Relaxed structures: C4H8Cl2N8Zn

Hydrostatic pressure was applied to C4H8Cl2N8Zn. The atoms and the lattice relaxed at each pressure.

C4H8Cl2N8Zn (P21/c), relaxed in r2SCAN+D3(BJ):
{"group": "P2_1/c", "cell": {"a": 4.881, "b": 14.236, "c": 15.185, "beta": 92.0}, "sites": [["C", "4e", 0.0006, 0.1363, 0.5044], ["C", "4e", 0.1248, 0.5986, 0.3115], ["C", "4e", 0.1881, 0.1428, 0.2966], ["C", "4e", 0.3322, 0.0925, 0.6065], ["Cl", "4e", 0.237, 0.6396, 0.6783], ["Cl", "4e", 0.3235, 0.1464, 0.0167], ["H", "4e", 0.0993, 0.031, 0.8638], ["H", "4e", 0.1068, 0.2018, 0.6518], ["H", "4e", 0.2301, 0.7293, 0.2698], ["H", "4e", 0.3469, 0.1555, 0.7274], ["H", "4e", 0.3515, 0.5416, 0.4124], ["H", "4e", 0.3587, 0.5368, 0.8158], ["H", "4e", 0.3865, 0.6927, 0.3679], ["H", "4e", 0.4023, 0.0118, 0.4211], ["N", "4e", 0.0665, 0.0787, 0.2514], ["N", "4e", 0.1933, 0.6775, 0.0212], ["N", "4e", 0.2072, 0.5298, 0.3643], ["N", "4e", 0.2099, 0.0858, 0.526], ["N", "4e", 0.2296, 0.6854, 0.3226], ["N", "4e", 0.258, 0.1554, 0.6662], ["N", "4e", 0.3186, 0.1933, 0.3419], ["N", "4e", 0.465, 0.5332, 0.8741], ["Zn", "4e", 0.443, 0.7327, 0.5784]]}

C4H8Cl2N8Zn (P21/c), relaxed in rVV10:
{"group": "P2_1/c", "cell": {"a": 4.867, "b": 14.279, "c": 15.35, "beta": 91.7}, "sites": [["C", "4e", 0.0014, 0.1366, 0.5046], ["C", "4e", 0.1266, 0.5994, 0.3118], ["C", "4e", 0.1847, 0.144, 0.297], ["C", "4e", 0.3353, 0.0913, 0.606], ["Cl", "4e", 0.2358, 0.6376, 0.6804], ["Cl", "4e", 0.3194, 0.1426, 0.0171], ["H", "4e", 0.0976, 0.0312, 0.8636], ["H", "4e", 0.1047, 0.2004, 0.6528], ["H", "4e", 0.2372, 0.7307, 0.271], ["H", "4e", 0.3491, 0.1534, 0.7271], ["H", "4e", 0.3514, 0.5416, 0.4131], ["H", "4e", 0.3521, 0.5345, 0.8173], ["H", "4e", 0.3887, 0.6938, 0.3692], ["H", "4e", 0.3946, 0.0128, 0.4231], ["N", "4e", 0.0628, 0.0796, 0.2518], ["N", "4e", 0.1932, 0.6785, 0.0209], ["N", "4e", 0.2071, 0.53, 0.3646], ["N", "4e", 0.2116, 0.0853, 0.5258], ["N", "4e", 0.2309, 0.6869, 0.3239], ["N", "4e", 0.2605, 0.1543, 0.666], ["N", "4e", 0.3156, 0.1944, 0.3426], ["N", "4e", 0.4594, 0.5317, 0.8755], ["Zn", "4e", 0.4434, 0.7301, 0.5782]]}

C4H8Cl2N8Zn (P21/c), relaxed in r2SCAN+rVV10:
{"group": "P2_1/c", "cell": {"a": 4.86, "b": 14.208, "c": 15.12, "beta": 91.68}, "sites": [["C", "4e", 0.0006, 0.636, 0.9953], ["C", "4e", 0.1271, 0.5984, 0.3116], ["C", "4e", 0.1864, 0.1426, 0.2965], ["C", "4e", 0.3323, 0.0926, 0.6069], ["Cl", "4e", 0.2364, 0.6391, 0.6778], ["Cl", "4e", 0.3176, 0.1462, 0.0174], ["H", "4e", 0.1019, 0.0316, 0.8642], ["H", "4e", 0.1067, 0.2029, 0.6519], ["H", "4e", 0.2321, 0.7294, 0.2695], ["H", "4e", 0.3458, 0.1561, 0.7281], ["H", "4e", 0.3552, 0.5414, 0.4126], ["H", "4e", 0.358, 0.5369, 0.8152], ["H", "4e", 0.3891, 0.6929, 0.3679], ["H", "4e", 0.4021, 0.0124, 0.4208], ["N", "4e", 0.0646, 0.0783, 0.2514], ["N", "4e", 0.1957, 0.6771, 0.0207], ["N", "4e", 0.2098, 0.0857, 0.5261], ["N", "4e", 0.2103, 0.5294, 0.3644], ["N", "4e", 0.2313, 0.6855, 0.3227], ["N", "4e", 0.2583, 0.1562, 0.6664], ["N", "4e", 0.3171, 0.1935, 0.3418], ["N", "4e", 0.4652, 0.5328, 0.8735], ["Zn", "4e", 0.4452, 0.7328, 0.5778]]}

C4H8Cl2N8Zn (P21/c), at 1.5 GPa, relaxed in r2SCAN+D3(BJ):
{"group": "P2_1/c", "cell": {"a": 4.797, "b": 13.7, "c": 14.734, "beta": 90.54}, "sites": [["C", "4e", 0.0187, 0.6342, 0.989], ["C", "4e", 0.1534, 0.5984, 0.307], ["C", "4e", 0.1641, 0.145, 0.3015], ["C", "4e", 0.3177, 0.0889, 0.6132], ["Cl", "4e", 0.2473, 0.6323, 0.6698], ["Cl", "4e", 0.2809, 0.1404, 0.0262], ["H", "4e", 0.0778, 0.1989, 0.6626], ["H", "4e", 0.1141, 0.0333, 0.8654], ["H", "4e", 0.2669, 0.7323, 0.2607], ["H", "4e", 0.3209, 0.1514, 0.7387], ["H", "4e", 0.3667, 0.5323, 0.8095], ["H", "4e", 0.3845, 0.5394, 0.4086], ["H", "4e", 0.407, 0.0168, 0.4185], ["H", "4e", 0.428, 0.6948, 0.3599], ["N", "4e", 0.0449, 0.0783, 0.2552], ["N", "4e", 0.1963, 0.0829, 0.5308], ["N", "4e", 0.2178, 0.6762, 0.0132], ["N", "4e", 0.2346, 0.5272, 0.3611], ["N", "4e", 0.2399, 0.1538, 0.6752], ["N", "4e", 0.2653, 0.6878, 0.3158], ["N", "4e", 0.2947, 0.1976, 0.3475], ["N", "4e", 0.4762, 0.5275, 0.8684], ["Zn", "4e", 0.4663, 0.7294, 0.5689]]}

C4H8Cl2N8Zn (P21/c), at 1.5 GPa, relaxed in rVV10:
{"group": "P2_1/c", "cell": {"a": 4.774, "b": 13.798, "c": 14.929, "beta": 90.33}, "sites": [["C", "4e", 0.0169, 0.6346, 0.9901], ["C", "4e", 0.156, 0.599, 0.308], ["C", "4e", 0.161, 0.1457, 0.301], ["C", "4e", 0.3217, 0.0883, 0.6117], ["Cl", "4e", 0.2447, 0.6308, 0.6733], ["Cl", "4e", 0.2773, 0.1374, 0.0248], ["H", "4e", 0.0773, 0.1986, 0.6612], ["H", "4e", 0.1155, 0.0335, 0.8652], ["H", "4e", 0.2727, 0.7335, 0.2632], ["H", "4e", 0.3231, 0.1507, 0.7367], ["H", "4e", 0.3591, 0.5312, 0.8116], ["H", "4e", 0.3861, 0.5396, 0.4098], ["H", "4e", 0.3987, 0.0173, 0.4205], ["H", "4e", 0.4289, 0.696, 0.3627], ["N", "4e", 0.0399, 0.0789, 0.2552], ["N", "4e", 0.1989, 0.0824, 0.5297], ["N", "4e", 0.2168, 0.6774, 0.0142], ["N", "4e", 0.2364, 0.5275, 0.3619], ["N", "4e", 0.2434, 0.1538, 0.6732], ["N", "4e", 0.2658, 0.6891, 0.3182], ["N", "4e", 0.2934, 0.1981, 0.3468], ["N", "4e", 0.47, 0.5267, 0.8702], ["Zn", "4e", 0.4653, 0.727, 0.5704]]}

C4H8Cl2N8Zn (P21/c), at 1.5 GPa, relaxed in r2SCAN+rVV10:
{"group": "P2_1/c", "cell": {"a": 4.79, "b": 13.67, "c": 14.686, "beta": 90.41}, "sites": [["C", "4e", 0.02, 0.6338, 0.9887], ["C", "4e", 0.1558, 0.598, 0.3069], ["C", "4e", 0.1622, 0.1448, 0.3015], ["C", "4e", 0.317, 0.0888, 0.6137], ["Cl", "4e", 0.2472, 0.6321, 0.669], ["Cl", "4e", 0.2762, 0.1403, 0.0268], ["H", "4e", 0.0767, 0.1995, 0.6628], ["H", "4e", 0.1164, 0.0339, 0.8658], ["H", "4e", 0.2688, 0.7323, 0.26], ["H", "4e", 0.3194, 0.1518, 0.7395], ["H", "4e", 0.3669, 0.5323, 0.8088], ["H", "4e", 0.3882, 0.5389, 0.4085], ["H", "4e", 0.4073, 0.0172, 0.4181], ["H", "4e", 0.4313, 0.6949, 0.3595], ["N", "4e", 0.0435, 0.0779, 0.2552], ["N", "4e", 0.1958, 0.0826, 0.5309], ["N", "4e", 0.2202, 0.6756, 0.0127], ["N", "4e", 0.2375, 0.5267, 0.3611], ["N", "4e", 0.2392, 0.1543, 0.6756], ["N", "4e", 0.2678, 0.6877, 0.3154], ["N", "4e", 0.2923, 0.1978, 0.3476], ["N", "4e", 0.477, 0.5272, 0.8677], ["Zn", "4e", 0.4685, 0.7297, 0.5682]]}

C4H8Cl2N8Zn (P21/c), at 3 GPa, relaxed in r2SCAN+D3(BJ):
{"group": "P2_1/c", "cell": {"a": 4.77, "b": 13.367, "c": 14.423, "beta": 90.09}, "sites": [["C", "4e", 0.0248, 0.6328, 0.0139], ["C", "4e", 0.1538, 0.1463, 0.6963], ["C", "4e", 0.1664, 0.5983, 0.6949], ["C", "4e", 0.3142, 0.087, 0.3834], ["Cl", "4e", 0.2467, 0.6288, 0.3348], ["Cl", "4e", 0.2618, 0.1373, 0.9692], ["H", "4e", 0.0667, 0.1976, 0.332], ["H", "4e", 0.1218, 0.0349, 0.1326], ["H", "4e", 0.2813, 0.7348, 0.7438], ["H", "4e", 0.3115, 0.15, 0.255], ["H", "4e", 0.3669, 0.5303, 0.194], ["H", "4e", 0.4005, 0.5383, 0.5925], ["H", "4e", 0.405, 0.0192, 0.5824], ["H", "4e", 0.4463, 0.6967, 0.6437], ["N", "4e", 0.0349, 0.0778, 0.7431], ["N", "4e", 0.1933, 0.0811, 0.4674], ["N", "4e", 0.227, 0.675, 0.9907], ["N", "4e", 0.2341, 0.1533, 0.32], ["N", "4e", 0.2478, 0.5256, 0.6397], ["N", "4e", 0.2804, 0.6896, 0.6872], ["N", "4e", 0.2853, 0.2003, 0.65], ["N", "4e", 0.478, 0.5246, 0.1346], ["Zn", "4e", 0.4747, 0.7279, 0.436]]}

C4H8Cl2N8Zn (P21/c), at 3 GPa, relaxed in rVV10:
{"group": "P2_1/c", "cell": {"a": 4.755, "b": 13.469, "c": 14.602, "beta": 90.27}, "sites": [["C", "4e", 0.0234, 0.6331, 0.0128], ["C", "4e", 0.1508, 0.1468, 0.6968], ["C", "4e", 0.1694, 0.5988, 0.694], ["C", "4e", 0.3174, 0.0866, 0.3849], ["Cl", "4e", 0.244, 0.6274, 0.3314], ["Cl", "4e", 0.2577, 0.1346, 0.9706], ["H", "4e", 0.0658, 0.1976, 0.3338], ["H", "4e", 0.1238, 0.035, 0.1328], ["H", "4e", 0.2869, 0.7358, 0.7416], ["H", "4e", 0.3121, 0.1497, 0.257], ["H", "4e", 0.3606, 0.5298, 0.1923], ["H", "4e", 0.3981, 0.0197, 0.5808], ["H", "4e", 0.4031, 0.5385, 0.5914], ["H", "4e", 0.4474, 0.698, 0.6411], ["N", "4e", 0.0296, 0.0783, 0.743], ["N", "4e", 0.1953, 0.0806, 0.4684], ["N", "4e", 0.2264, 0.676, 0.9896], ["N", "4e", 0.2366, 0.1536, 0.3221], ["N", "4e", 0.2503, 0.526, 0.639], ["N", "4e", 0.2811, 0.6909, 0.685], ["N", "4e", 0.2845, 0.2008, 0.6509], ["N", "4e", 0.473, 0.524, 0.133], ["Zn", "4e", 0.4737, 0.7255, 0.4346]]}

C4H8Cl2N8Zn (P21/c), at 3 GPa, relaxed in r2SCAN+rVV10:
{"group": "P2_1/c", "cell": {"a": 4.768, "b": 13.34, "c": 14.384, "beta": 90.17}, "sites": [["C", "4e", 0.0258, 0.6324, 0.0141], ["C", "4e", 0.1522, 0.146, 0.6962], ["C", "4e", 0.1683, 0.5979, 0.695], ["C", "4e", 0.3135, 0.0869, 0.383], ["Cl", "4e", 0.2467, 0.6287, 0.3355], ["Cl", "4e", 0.258, 0.1373, 0.9687], ["H", "4e", 0.0655, 0.1981, 0.3317], ["H", "4e", 0.1235, 0.0354, 0.1321], ["H", "4e", 0.2827, 0.7347, 0.7446], ["H", "4e", 0.31, 0.1503, 0.2542], ["H", "4e", 0.3672, 0.5305, 0.1948], ["H", "4e", 0.4038, 0.5379, 0.5926], ["H", "4e", 0.4053, 0.0195, 0.5828], ["H", "4e", 0.449, 0.6967, 0.6443], ["N", "4e", 0.0338, 0.0774, 0.743], ["N", "4e", 0.1929, 0.0809, 0.4672], ["N", "4e", 0.2289, 0.6745, 0.9912], ["N", "4e", 0.2332, 0.1536, 0.3196], ["N", "4e", 0.25, 0.5252, 0.6397], ["N", "4e", 0.2825, 0.6895, 0.6877], ["N", "4e", 0.2832, 0.2004, 0.6498], ["N", "4e", 0.4788, 0.5243, 0.1352], ["Zn", "4e", 0.4766, 0.7282, 0.4367]]}

C4H8Cl2N8Zn (P21/c), at 6 GPa, relaxed in r2SCAN+D3(BJ):
{"group": "P2_1/c", "cell": {"a": 4.743, "b": 12.936, "c": 13.956, "beta": 90.64}, "sites": [["C", "4e", 0.0288, 0.6305, 0.0163], ["C", "4e", 0.1425, 0.1475, 0.694], ["C", "4e", 0.1827, 0.5983, 0.6964], ["C", "4e", 0.3135, 0.0846, 0.3798], ["Cl", "4e", 0.2384, 0.1346, 0.9644], ["Cl", "4e", 0.2405, 0.6248, 0.3411], ["H", "4e", 0.0561, 0.1963, 0.3265], ["H", "4e", 0.1342, 0.0368, 0.1286], ["H", "4e", 0.2949, 0.7385, 0.7491], ["H", "4e", 0.3026, 0.1492, 0.2472], ["H", "4e", 0.3635, 0.5291, 0.1991], ["H", "4e", 0.3976, 0.0215, 0.5833], ["H", "4e", 0.4219, 0.5376, 0.5924], ["H", "4e", 0.467, 0.7001, 0.6474], ["N", "4e", 0.0212, 0.0767, 0.7409], ["N", "4e", 0.1935, 0.0786, 0.4663], ["N", "4e", 0.2288, 0.1528, 0.3145], ["N", "4e", 0.2355, 0.6728, 0.9946], ["N", "4e", 0.2653, 0.5239, 0.6394], ["N", "4e", 0.2774, 0.2035, 0.6479], ["N", "4e", 0.2966, 0.6926, 0.6901], ["N", "4e", 0.476, 0.5215, 0.1383], ["Zn", "4e", 0.4822, 0.7263, 0.4419]]}

C4H8Cl2N8Zn (P21/c), at 6 GPa, relaxed in rVV10:
{"group": "P2_1/c", "cell": {"a": 4.749, "b": 13.028, "c": 14.083, "beta": 90.7}, "sites": [["C", "4e", 0.0281, 0.6303, 0.0154], ["C", "4e", 0.1398, 0.1479, 0.6944], ["C", "4e", 0.1863, 0.599, 0.6959], ["C", "4e", 0.3153, 0.0842, 0.3806], ["Cl", "4e", 0.2329, 0.1328, 0.9654], ["Cl", "4e", 0.2365, 0.6233, 0.3392], ["H", "4e", 0.0534, 0.1956, 0.3276], ["H", "4e", 0.1381, 0.0365, 0.128], ["H", "4e", 0.2996, 0.7395, 0.748], ["H", "4e", 0.3002, 0.1487, 0.248], ["H", "4e", 0.3593, 0.529, 0.1984], ["H", "4e", 0.3928, 0.0218, 0.5824], ["H", "4e", 0.4273, 0.5382, 0.5917], ["H", "4e", 0.4699, 0.7018, 0.6461], ["N", "4e", 0.0164, 0.077, 0.7409], ["N", "4e", 0.1949, 0.078, 0.4671], ["N", "4e", 0.2297, 0.153, 0.3158], ["N", "4e", 0.2357, 0.6729, 0.9939], ["N", "4e", 0.2696, 0.5246, 0.6388], ["N", "4e", 0.277, 0.204, 0.6488], ["N", "4e", 0.2982, 0.694, 0.6887], ["N", "4e", 0.4727, 0.5211, 0.1376], ["Zn", "4e", 0.481, 0.7244, 0.4412]]}

C4H8Cl2N8Zn (P21/c), at 6 GPa, relaxed in r2SCAN+rVV10:
{"group": "P2_1/c", "cell": {"a": 4.747, "b": 12.903, "c": 13.933, "beta": 90.7}, "sites": [["C", "4e", 0.0294, 0.6303, 0.0165], ["C", "4e", 0.1412, 0.1474, 0.6938], ["C", "4e", 0.1834, 0.598, 0.6966], ["C", "4e", 0.3126, 0.0845, 0.3794], ["Cl", "4e", 0.2366, 0.1346, 0.9635], ["Cl", "4e", 0.2415, 0.6246, 0.3417], ["H", "4e", 0.0543, 0.1963, 0.326], ["H", "4e", 0.1337, 0.0372, 0.128], ["H", "4e", 0.2961, 0.7384, 0.75], ["H", "4e", 0.3006, 0.1491, 0.2464], ["H", "4e", 0.3644, 0.5291, 0.1996], ["H", "4e", 0.3981, 0.0218, 0.5834], ["H", "4e", 0.4225, 0.5372, 0.5923], ["H", "4e", 0.4691, 0.7001, 0.6482], ["N", "4e", 0.0211, 0.0763, 0.7409], ["N", "4e", 0.1932, 0.0786, 0.4662], ["N", "4e", 0.2276, 0.1528, 0.3141], ["N", "4e", 0.2366, 0.6724, 0.9951], ["N", "4e", 0.2656, 0.5235, 0.6393], ["N", "4e", 0.275, 0.2038, 0.6475], ["N", "4e", 0.2982, 0.6925, 0.6907], ["N", "4e", 0.477, 0.5212, 0.1387], ["Zn", "4e", 0.4837, 0.7266, 0.4426]]}
